Relaxed structures: Ti3TaC2

In Ti3TaC2, every Ta atom was replaced by V or Nb. Each began in the structure of Ti3TaC2, and the atoms and the lattice relaxed within its symmetry.

Ti3TaC2 (R-3m), relaxed in N12 (VASP):
{"group": "R-3m", "cell": {"a": 6.107, "c": 14.373}, "sites": [["C", "3a", 0, 0, 0], ["C", "9e", 0, 0.5, 0], ["Ta", "6c", 0, 0, 0.2539], ["Ti", "18h", 0.002, 0.501, 0.7459]]}

Ti3TaC2 (R-3m), relaxed in HSEsol+SOC (our DFT code):
{"group": "R-3m", "cell": {"a": 6.125, "c": 14.35}, "sites": [["C", "3a", 0, 0, 0], ["C", "9e", 0, 0.5, 0], ["Ta", "6c", 0, 0, 0.2533], ["Ti", "18h", 0.0033, 0.5017, 0.7454]]}

Ti3TaC2 (R-3m), relaxed in LDA (SIESTA):
{"group": "R-3m", "cell": {"a": 6.105, "c": 14.26}, "sites": [["C", "3a", 0, 0, 0], ["C", "9e", 0, 0.5, 0], ["Ta", "6c", 0, 0, 0.2523], ["Ti", "18h", 0.0032, 0.5016, 0.7468]]}

Ti3VC2 (R-3m), relaxed in N12 (VASP):
{"group": "R-3m", "cell": {"a": 5.99, "c": 14.037}, "sites": [["C", "3a", 0, 0, 0], ["C", "9e", 0, 0.5, 0], ["Ti", "18h", 0.0056, 0.5028, 0.7493], ["V", "6c", 0, 0, 0.2636]]}

Ti3VC2 (R-3m), relaxed in r2SCAN (our DFT code):
{"group": "R-3m", "cell": {"a": 6.072, "c": 14.148}, "sites": [["C", "3a", 0, 0, 0], ["C", "9e", 0, 0.5, 0], ["Ti", "18h", 0.007, 0.5035, 0.7497], ["V", "6c", 0, 0, 0.2644]]}

Ti3VC2 (R-3m), relaxed in HSE06 (our DFT code):
{"group": "R-3m", "cell": {"a": 6.036, "c": 14.104}, "sites": [["C", "3a", 0, 0, 0], ["C", "9e", 0, 0.5, 0], ["Ti", "18h", 0.0072, 0.5036, 0.7493], ["V", "6c", 0, 0, 0.2659]]}

Ti3NbC2 (R-3m), relaxed in N12 (VASP):
{"group": "R-3m", "cell": {"a": 6.113, "c": 14.402}, "sites": [["C", "3a", 0, 0, 0], ["C", "9e", 0, 0.5, 0], ["Nb", "6c", 0, 0, 0.2525], ["Ti", "18h", 0.0003, 0.5002, 0.7452]]}

Ti3NbC2 (R-3m), relaxed in r2SCAN (our DFT code):
{"group": "R-3m", "cell": {"a": 6.199, "c": 14.543}, "sites": [["C", "3a", 0, 0, 0], ["C", "9e", 0, 0.5, 0], ["Nb", "6c", 0, 0, 0.2524], ["Ti", "18h", 0.0019, 0.5009, 0.7451]]}

Ti3NbC2 (R-3m), relaxed in HSE06 (our DFT code):
{"group": "R-3m", "cell": {"a": 6.167, "c": 14.494}, "sites": [["C", "3a", 0, 0, 0], ["C", "9e", 0, 0.5, 0], ["Nb", "6c", 0, 0, 0.2528], ["Ti", "18h", 0.0017, 0.5009, 0.7444]]}

Ti3NbC2 (R-3m), relaxed in HSEsol+SOC (our DFT code):
{"group": "R-3m", "cell": {"a": 6.127, "c": 14.385}, "sites": [["C", "3a", 0, 0, 0], ["C", "9e", 0, 0.5, 0], ["Nb", "6c", 0, 0, 0.2521], ["Ti", "18h", 0.0013, 0.5007, 0.7446]]}

Ti3NbC2 (R-3m), relaxed in LDA (SIESTA):
{"group": "R-3m", "cell": {"a": 6.113, "c": 14.292}, "sites": [["C", "3a", 0, 0, 0], ["C", "9e", 0, 0.5, 0], ["Nb", "6c", 0, 0, 0.2502], ["Ti", "18h", 0.0007, 0.5004, 0.7459]]}

Ti3VC2 (R-3m), held on the lattice of Ti3TaC2, relaxed in PBEsol (our DFT code):
{"group": "R-3m", "cell": {"a": 6.144, "c": 14.372}, "sites": [["C", "3a", 0, 0, 0], ["C", "9e", 0, 0.5, 0], ["Ti", "18h", 0.0056, 0.5028, 0.7474], ["V", "6c", 0, 0, 0.266]]}

Ti3VC2 (R-3m), held on the lattice of Ti3TaC2, relaxed in N12 (VASP):
{"group": "R-3m", "cell": {"a": 6.107, "c": 14.373}, "sites": [["C", "3a", 0, 0, 0], ["C", "9e", 0, 0.5, 0], ["Ti", "18h", 0.0051, 0.5025, 0.7468], ["V", "6c", 0, 0, 0.2662]]}

Ti3VC2 (R-3m), held on the lattice of Ti3TaC2, relaxed in r2SCAN (our DFT code):
{"group": "R-3m", "cell": {"a": 6.192, "c": 14.494}, "sites": [["C", "3a", 0, 0, 0], ["C", "9e", 0, 0.5, 0], ["Ti", "18h", 0.0058, 0.5029, 0.7471], ["V", "6c", 0, 0, 0.2668]]}

Ti3VC2 (R-3m), held on the lattice of Ti3TaC2, relaxed in HSE06 (our DFT code):
{"group": "R-3m", "cell": {"a": 6.171, "c": 14.449}, "sites": [["C", "3a", 0, 0, 0], ["C", "9e", 0, 0.5, 0], ["Ti", "18h", 0.0057, 0.5028, 0.7466], ["V", "6c", 0, 0, 0.2682]]}
